Relaxed structures from a DFT study of interstitial Ta in BN (F-43m)

They can include metastable forms and reference structures, such as a clean host or a free molecule. Learned potentials proposed many of the starting structures, and made any amorphous part.

A periodic cell (B64N64Ta, net moment 1 μB), relaxed in r2SCAN with forces of up to 0.17 eV/Å left:
129
Lattice="-7.2194 0 7.2194 0 7.2194 7.2194 -7.2194 7.2194 0" pbc="T T T"
B -3.603 3.603 0.004
B -1.478 0.356 1.654
B -3.558 1.835 1.814
B -5.404 3.609 1.808
B -7.188 5.422 1.8
N -2.694 2.73 2.728
N -4.504 4.513 2.705
N -6.307 6.319 2.706
N -8.038 8.17 2.765
B -5.391 1.804 3.598
B -7.205 3.616 3.604
B -3.594 3.61 3.61
B -5.406 5.412 3.611
B -7.214 7.21 3.619
B -3.605 7.217 3.617
B -9.024 9.031 3.624
B -5.421 9.008 3.62
B -7.228 10.824 3.617
B -9.02 5.375 3.667
N -4.498 2.711 4.506
N -6.309 4.515 4.506
N -2.696 4.491 4.489
N -8.13 6.31 4.507
N -4.508 6.319 4.513
N -9.928 8.108 4.502
N -6.338 8.115 4.503
N -8.128 9.921 4.52
B -7.185 1.83 5.391
B -9.019 3.594 5.428
B -5.392 3.622 5.415
B -7.242 5.411 5.395
B -3.561 5.405 5.384
B -12.614 7.226 5.407
B -9.034 7.214 5.408
B -5.478 7.21 5.37
B -10.822 9.028 5.413
B -7.238 9.021 5.42
B -3.607 9.015 5.425
B -9.025 10.818 5.41
B -5.421 10.821 5.434
N -2.505 6.243 6.074
N -4.633 8.195 6.24
N -6.291 2.724 6.305
N -8.121 4.509 6.312
N -4.497 4.532 6.336
N -9.928 6.311 6.317
N -6.384 6.31 6.269
N -11.716 8.128 6.311
N -8.143 8.126 6.313
N -9.928 9.937 6.33
N -6.338 9.937 6.324
N -8.043 11.678 6.272
B -1.486 5.571 6.869
B -7.119 0.069 7.153
B -8.968 1.882 7.184
B -7.202 3.625 7.214
B -12.62 5.418 7.217
B -9.023 5.41 7.218
B -5.518 5.395 7.194
B -10.824 7.222 7.218
B -7.253 7.228 7.212
B -4.165 7.27 7.159
B -12.614 9.035 7.215
B -9.035 9.032 7.226
B -5.475 9.069 7.23
B -7.214 10.823 7.231
B -10.86 10.803 7.277
N -4.875 6.405 8.026
N -7.941 13.627 8.032
N -8.067 2.759 8.108
N -9.921 4.51 8.122
N -6.336 4.497 8.124
N -11.723 6.318 8.121
N -8.128 6.316 8.122
Ta -2.815 6.335 8.118
N -9.929 8.121 8.127
N -13.49 8.153 8.108
N -6.382 8.169 8.128
N -11.76 9.897 8.137
N -8.132 9.932 8.129
N -4.506 9.923 8.118
N -6.307 11.732 8.119
N -2.495 8.368 8.195
N -10.059 11.518 8.327
B -7.168 1.852 9.021
B -9.006 3.62 9.025
B -10.822 5.413 9.027
B -7.223 5.412 9.027
B -12.62 7.224 9.023
B -9.023 7.223 9.03
B -5.514 7.241 9.041
B -10.834 9.008 9.044
B -7.242 9.045 9.028
B -12.671 10.794 9.038
B -9.023 10.777 9.065
B -10.784 12.238 9.426
N -8.116 4.513 9.927
N -9.921 6.317 9.928
N -6.334 6.314 9.941
N -11.733 8.111 9.937
N -8.121 8.127 9.929
N -4.493 8.098 9.904
N -13.539 9.921 9.941
N -6.307 9.931 9.922
N -8.117 11.738 9.92
N -9.926 9.874 9.981
N -11.86 11.617 10.043
N -10.056 13.327 10.147
B -9.007 5.416 10.821
B -7.201 7.226 10.815
B -9.019 9.014 10.845
B -10.839 10.748 10.914
B -12.67 12.623 10.867
B -10.857 14.381 10.859
N -8.069 6.331 11.68
N -9.922 8.128 11.729
N -6.291 8.133 11.714
N -8.105 9.934 11.724
N -13.54 11.718 11.739
N -11.745 9.892 11.767
N -9.925 11.676 11.786
N -11.761 13.522 11.762
B -8.971 7.256 12.56
B -14.388 12.639 12.59
B -10.833 12.616 12.652
N -8.074 8.163 13.494
N -9.922 9.928 13.53
N -11.733 11.721 13.547
N -13.491 13.55 13.506

A periodic cell (B64N64Ta, net moment 1 μB), relaxed in r2SCAN with forces of up to 0.11 eV/Å left:
129
Lattice="-7.2194 0 7.2194 0 7.2194 7.2194 -7.2194 7.2194 0" pbc="T T T"
B -5.418 3.606 1.825
B -3.615 5.408 1.815
N -8.032 8.207 2.528
N -2.761 2.754 2.625
N -6.27 6.263 2.626
N -4.519 4.505 2.713
B -1.654 2.157 3.296
B -6.867 7.374 3.288
B -5.407 1.799 3.621
B -7.225 3.617 3.621
B -3.622 3.616 3.611
B -5.408 5.402 3.612
N -6.076 8.05 4.305
N -8.193 10.173 4.302
N -4.502 2.693 4.513
N -6.33 4.521 4.513
N -2.728 4.535 4.499
N -4.489 6.296 4.499
N -8.327 6.101 4.639
N -10.148 7.91 4.642
Ta -8.117 8.132 4.625
B -7.217 1.807 5.41
B -5.411 3.612 5.408
B -1.812 3.64 5.365
B -7.276 5.388 5.444
B -3.609 5.415 5.399
B -0.002 5.407 5.41
B -9.431 6.817 5.366
B -5.384 7.211 5.365
B -10.857 8.966 5.445
B -3.616 9.022 5.41
B -5.423 10.82 5.412
B -7.159 9.081 5.969
N -6.311 2.713 6.301
N -8.136 4.482 6.345
N -4.507 4.516 6.301
N -6.338 6.338 6.298
N -2.705 6.318 6.308
N -11.762 8.107 6.346
N -4.514 8.124 6.311
N -9.904 9.904 6.297
N -8.119 11.728 6.311
N -10.043 6.199 6.446
N -6.24 10.001 6.438
N -8.026 8.217 6.679
B -5.404 1.81 7.201
B -7.213 3.619 7.201
B -3.597 3.609 7.197
B -5.414 5.426 7.198
B -1.807 5.414 7.211
B -3.609 7.217 7.211
B -3.618 10.812 7.228
B -5.431 12.625 7.227
B -9.035 5.379 7.257
B -10.864 7.208 7.257
B -7.193 7.203 7.322
B -9.04 9.049 7.322
B -5.368 9.014 7.283
B -7.229 10.874 7.282
N -8.109 2.736 8.076
N -9.94 4.504 8.125
N -6.305 4.529 8.095
N -11.738 6.302 8.125
N -8.125 6.302 8.137
N -4.507 6.319 8.111
N -13.506 8.134 8.075
N -9.941 8.118 8.137
N -2.706 8.123 8.111
N -11.713 9.937 8.094
N -4.501 9.919 8.144
N -9.923 11.736 8.111
N -6.324 11.741 8.143
N -8.119 13.536 8.111
N -6.268 8.114 8.187
N -8.128 9.974 8.187
B -7.152 1.871 8.925
B -5.389 3.634 8.991
B -9.02 3.655 8.975
B -7.212 5.43 9.007
B -3.603 5.42 9.01
B -12.588 7.223 8.975
B -9.026 7.217 9.028
B -5.394 7.216 9.047
B -1.797 7.226 8.993
B -10.813 9.03 9.007
B -3.616 9.014 9.02
B -9.027 10.849 9.047
B -7.229 12.626 9.02
B -7.21 9.033 9.059
N -8.107 4.564 9.871
N -9.926 6.317 9.92
N -6.312 6.314 9.925
N -11.681 8.135 9.872
N -8.122 8.121 9.931
N -4.508 8.114 9.935
N -9.929 9.93 9.925
N -6.313 9.93 9.948
N -13.495 9.967 9.877
N -11.724 11.737 9.909
N -8.129 11.735 9.935
N -9.921 13.541 9.919
B -7.182 3.686 10.774
B -9.022 5.424 10.812
B -5.427 5.398 10.824
B -10.819 7.22 10.813
B -7.216 7.215 10.828
B -3.666 7.177 10.825
B -9.028 9.027 10.828
B -12.558 9.061 10.774
B -10.844 10.816 10.824
B -9.065 12.578 10.826
N -8.122 6.314 11.725
N -9.928 8.121 11.725
N -6.317 8.115 11.733
N -11.73 9.932 11.726
N -8.128 9.926 11.732
N -13.529 11.733 11.726
N -9.981 11.677 11.729
N -11.786 13.48 11.729
B -9.025 7.218 12.628
B -9.042 10.812 12.639
B -10.911 12.551 12.645
B -12.65 14.419 12.639
N -8.121 8.122 13.527
N -9.937 9.916 13.537
N -11.766 11.696 13.549
N -13.547 13.525 13.537
B -7.215 7.222 14.426
B -9.021 9.027 14.426
